Crystal record: Sr3Zn6Al3SiGe2 (C2)

This crystal was built from SrZn2AlSi (Imm2) by replacing 66.7% of the Si by Ge in an ordered pattern.

The geometry is from r2SCAN (VASP, 500 eV cutoff) under symmetry constraints. Values from PBEsol (GPAW) and the machine-learned potential SevenNet-l3i5 follow a separate relaxation.

Computing times, on virtual CPUs of a shared Intel Xeon server
Method | k-points | One run
r2SCAN (VASP) | 7×7×4 | not given
r2SCAN (GPAW) | 7×7×4 | 24 min on 8 CPUs
PBEsol (GPAW) | 7×7×4 | 9.8 min on 8 CPUs
SevenNet-l3i5 | n/a | 1.1 s on 1 CPU
One run is the wall time to compute the 15-atom cell from scratch, at fixed geometry with those k-points, plus any analysis of its bands, orbitals and charges, which differs between methods.

The density of states is a broadened average over interpolated bands, and can be 20% or more from the value at the Fermi level itself.

data_Sr3Zn6Al3SiGe2
_symmetry_space_group_name_H-M 'C2'
_symmetry_Int_Tables_number 5
_cell_length_a 5.988
_cell_length_b 11.104
_cell_length_c 9.426
_cell_angle_alpha 90
_cell_angle_beta 107.47
_cell_angle_gamma 90
loop_
_atom_site_label
_atom_site_fract_x
_atom_site_fract_y
_atom_site_fract_z
Al1 0.3333 0.7506 0.1637
Al2 0 0.75 0.5
Si1 0 0.3902 0
Ge1 0.1658 0.8904 0.3322
Zn1 0.1667 0.1203 0.3327
Zn2 0 0.6161 0
Zn3 0.3274 0.2506 0.1622
Zn4 0 0.249 0.5
Sr1 0 0.0009 0
Sr2 0.3333 0.0013 0.6665

At 0 K, SevenNet-l3i5 finds no imaginary vibration in a supercell of 60 atoms.

Property | r2SCAN | PBEsol | SevenNet-l3i5
Formation energy (eV/atom) | −0.394 | −0.359 | −0.352
Volume per atom (Å³) | 19.92 | 19.47 | 20.46
Bulk modulus (GPa) | n/a | n/a | 54
Density of states within 0.4 eV of E_F (states/eV per atom) | 0.21 | 0.23 | n/a

It has no band gap in r2SCAN.